Crystal record: CaSeO4 (Cmcm)

CaSeO4 was built from CaSO4 (Cmcm) by replacing S by Se.

The geometry is from r2SCAN (our DFT code, 500 eV cutoff) under symmetry constraints. Single-point runs followed with the hybrid HSE06@PBE (GPAW). Values from PBEsol (our DFT code) and the machine-learned potential MACE-MPA-0 follow a separate relaxation.

Computing times, on virtual CPUs of a shared Intel Xeon (Granite Rapids) server
Method | k-points | One run
r2SCAN (our DFT code) | 5×5×3 | 40 s on 1 CPU
PBEsol (our DFT code) | 5×5×3 | 20 s on 1 CPU
mBJ (VASP) | 5×5×3 | not given
HSE06@PBE (GPAW) | 3×3×2 | not given
MACE-MPA-0 | n/a | under 1 s on 1 CPU
One run is the wall time to compute the 12-atom cell from scratch, at fixed geometry with those k-points, plus any analysis of its bands, orbitals and charges, which differs between methods.

The crystal is orthorhombic (Cmcm). Its primitive cell in extended XYZ format, in Å:
12
Lattice="3.6163 -3.2124 0 3.6163 3.2124 0 0 0 7.1972" pbc="T T T"
O 1.314 0.058 5.398
O 5.918 -0.058 1.799
O 5.918 0.058 5.398
O 1.314 -0.058 1.799
O 3.616 -1.266 0.508
O 3.616 1.266 4.107
O 3.616 -1.266 3.09
O 3.616 1.266 6.689
Se 3.616 2.283 5.398
Se 3.616 -2.283 1.799
Ca 3.616 -0.884 5.398
Ca 3.616 0.884 1.799

Ca has 8 O at 2.34 to 2.62 Å; Se has 4 O at 1.64 Å.

Property | Method and value
Band gap (eV) | r2SCAN gives 4.61, HSE06@PBE gives 5.95, PBEsol gives 3.72
Formation energy (eV/atom) | r2SCAN gives −1.811, PBEsol gives −1.726, MACE-MPA-0 gives −1.818
Volume per atom (Å³) | r2SCAN gives 13.93, PBEsol gives 13.88, MACE-MPA-0 gives 14.73
Mean static permittivity | PBEsol gives 8.1
Bulk modulus (GPa) | PBEsol gives 58, MACE-MPA-0 gives 57
Harmonic-mean electron mass (m_e) | r2SCAN gives 0.586, PBEsol gives 0.586
Long-wavelength refractive index | PBEsol gives 1.75

In r2SCAN the gap is indirect.

A sample of this composition has been made, with a cell that fits I41/a (Pristacz et al., 2014).

At 0 K, r2SCAN finds no imaginary vibration at the zone centre.